Crystal record: PbGe4O9 (P-6c2)

This crystal was modelled from BaSi4O9 (P-6c2) by replacing Ba by Pb, then replacing Si by Ge.

Method
Structure relaxed by r2SCAN in the program VASP. Also run on that structure: the hybrid HSE06 (VASP). Relaxed separately: PBEsol (VASP) and the machine-learned potential MACE-MPA-0.

Computing times, on virtual CPUs of a shared Intel Xeon server
Method | k-points | One run
r2SCAN (VASP) | 4×4×2 | not given
r2SCAN (GPAW) | 4×4×2 | 41 min on 8 CPUs
PBEsol (VASP) | 4×4×2 | not given
r2SCAN0 (VASP) | 2×2×1 | not given
HSE06 (VASP) | 2×2×1 | not given
HSE06+BSE (VASP) | 4×4×3 | not given
MACE-MPA-0 | n/a | under 1 s on 1 CPU
One run is the wall time to compute the 28-atom cell from scratch, at fixed geometry with those k-points, plus any analysis of its bands, orbitals and charges, which differs between methods. The time of a method with +BSE in its name includes its semilocal bands and screening, but not the run whose gap it borrows.

A machine-learned potential finds that this structure, once disturbed, distorts and gains at least 7 meV per atom. Spin-orbit coupling is left out of the properties listed below, though the crystal holds Pb.

Structure
Hexagonal, P-6c2 (No. 188), with a = 6.662 Å, c = 10.070 Å
O 6k (0.0515, 0.5916, 1/4), 12l (0.2484, 0.0273, 0.1037)
Ge 2a (0, 0, 0), 6k (0.1100, 0.3605, 1/4)
Pb 2e (2/3, 1/3, 0)

Pb has 6 O at 2.71 Å.

Properties
Property | r2SCAN | HSE06 | PBEsol | MACE-MPA-0
Band gap (eV) | 3.83 | 4.84 | 3.36 | n/a
Formation energy (eV/atom) | −1.742 | n/a | −1.656 | −1.730
Volume per atom (Å³) | 13.82 | n/a | 13.78 | 14.32
Harmonic-mean electron mass (m_e) | 0.774 | n/a | 0.753 | n/a
Harmonic-mean hole mass (m_e) | 3.41 | n/a | 3.30 | n/a

In r2SCAN the gap is indirect; the valence edge is mainly O p. Excitons were added by the Bethe-Salpeter equation (HSE06+BSE, in VASP), on PBEsol bands moved rigidly to the gap of HSE06. In tests, such excitons' binding energies lay up to 35% above those of published calculations. The ions are held still. In a polar crystal their screening weakens the real binding, at times severalfold if it is well under 1 eV. The equation's k-mesh and limited bands can put its refractive index 5% off, or 10% near the absorption edge. HSE06's gap is often 1 to 3 eV too narrow in a wide-gap crystal, and about 1 eV in a thin film, which puts the excitons too low by as much, and an index up to 15% too high. In HSE06+BSE, the lowest direct exciton's binding energy is 0.58 eV and the mean refractive index at 589 nm is 2.01. The binding energy counts from the smallest direct gap, and that exciton is dark or weak.

Experiment
A sample of this composition has been made, with a cell that fits C2 (Shashkov et al., 1981).

Stability
At 0 K, MACE-MPA-0 finds a vibration that is very soft or unstable.